Relaxed structures: CrB2

In CrB2, every B atom was replaced by C, Al or Ga. Each began in the structure of CrB2, and the atoms and the lattice relaxed within its symmetry.

CrB2 (P6/mmm), spin-polarized, relaxed in OFR2 (VASP):
{"group": "P6/mmm", "cell": {"a": 2.977, "c": 3.023}, "sites": [["B", "2d", "1/3", "2/3", 0.5], ["Cr", "1a", 0, 0, 0]]}

CrC2 (P6/mmm), spin-polarized, not the ground state, unstable to distortion according to a learned potential, relaxed in r2SCAN (our DFT code):
{"group": "P6/mmm", "cell": {"a": 2.563, "c": 4.239}, "sites": [["C", "2d", "1/3", "2/3", 0.5], ["Cr", "1a", 0, 0, 0]]}

CrC2 (P6/mmm), spin-polarized, not the ground state, unstable to distortion according to a learned potential, relaxed in SCAN (VASP):
{"group": "P6/mmm", "cell": {"a": 2.556, "c": 4.239}, "sites": [["C", "2d", "1/3", "2/3", 0.5], ["Cr", "1a", 0, 0, 0]]}

CrAl2 (P6/mmm), unstable to distortion according to a learned potential, relaxed in r2SCAN (our DFT code):
{"group": "P6/mmm", "cell": {"a": 4.27, "c": 2.567}, "sites": [["Al", "2d", "1/3", "2/3", 0.5], ["Cr", "1a", 0, 0, 0]]}

CrAl2 (P6/mmm), unstable to distortion according to a learned potential, relaxed in SCAN (VASP):
{"group": "P6/mmm", "cell": {"a": 4.258, "c": 2.566}, "sites": [["Al", "2d", "1/3", "2/3", 0.5], ["Cr", "1a", 0, 0, 0]]}

CrAl2 (P6/mmm), unstable to distortion according to a learned potential, relaxed in HISS (our DFT code):
{"group": "P6/mmm", "cell": {"a": 4.241, "c": 2.548}, "sites": [["Al", "2d", "1/3", "2/3", 0.5], ["Cr", "1a", 0, 0, 0]]}

CrAl2 (P6/mmm), unstable to distortion according to a learned potential, relaxed in HSE06 (our DFT code):
{"group": "P6/mmm", "cell": {"a": 4.262, "c": 2.555}, "sites": [["Al", "2d", "1/3", "2/3", 0.5], ["Cr", "1a", 0, 0, 0]]}

CrGa2 (P6/mmm), spin-polarized, unstable to distortion according to a learned potential, relaxed in r2SCAN (our DFT code):
{"group": "P6/mmm", "cell": {"a": 4.31, "c": 2.887}, "sites": [["Cr", "1a", 0, 0, 0], ["Ga", "2d", "1/3", "2/3", 0.5]]}

CrGa2 (P6/mmm), spin-polarized, unstable to distortion according to a learned potential, relaxed in SCAN (VASP):
{"group": "P6/mmm", "cell": {"a": 4.286, "c": 2.877}, "sites": [["Cr", "1a", 0, 0, 0], ["Ga", "2d", "1/3", "2/3", 0.5]]}

CrGa2 (P6/mmm), spin-polarized, unstable to distortion according to a learned potential, relaxed in HISS (our DFT code):
{"group": "P6/mmm", "cell": {"a": 4.376, "c": 3.011}, "sites": [["Cr", "1a", 0, 0, 0], ["Ga", "2d", "1/3", "2/3", 0.5]]}

CrGa2 (P6/mmm), spin-polarized, unstable to distortion according to a learned potential, relaxed in HSE06 (our DFT code):
{"group": "P6/mmm", "cell": {"a": 4.397, "c": 2.974}, "sites": [["Cr", "1a", 0, 0, 0], ["Ga", "2d", "1/3", "2/3", 0.5]]}

CrGa2 (P6/mmm), spin-polarized, unstable to distortion according to a learned potential, relaxed in LDA (CP2K):
{"group": "P6/mmm", "cell": {"a": 4.199, "c": 2.773}, "sites": [["Cr", "1a", 0, 0, 0], ["Ga", "2d", "1/3", "2/3", 0.5]]}

CrC2 (P6/mmm), held on the lattice of CrB2, spin-polarized, relaxed in r2SCAN (our DFT code):
{"group": "P6/mmm", "cell": {"a": 2.981, "c": 3.056}, "sites": [["C", "2d", "1/3", "2/3", 0.5], ["Cr", "1a", 0, 0, 0]]}

CrC2 (P6/mmm), held on the lattice of CrB2, spin-polarized, relaxed in SCAN (VASP):
{"group": "P6/mmm", "cell": {"a": 2.976, "c": 3.062}, "sites": [["C", "2d", "1/3", "2/3", 0.5], ["Cr", "1a", 0, 0, 0]]}

CrC2 (P6/mmm), held on the lattice of CrB2, spin-polarized, relaxed in HISS (our DFT code) (doubtful):
{"group": "P6/mmm", "cell": {"a": 2.973, "c": 3.108}, "sites": [["C", "2d", "1/3", "2/3", 0.5], ["Cr", "1a", 0, 0, 0]]}

CrC2 (P6/mmm), held on the lattice of CrB2, spin-polarized, relaxed in HSE06 (our DFT code):
{"group": "P6/mmm", "cell": {"a": 2.983, "c": 3.089}, "sites": [["C", "2d", "1/3", "2/3", 0.5], ["Cr", "1a", 0, 0, 0]]}
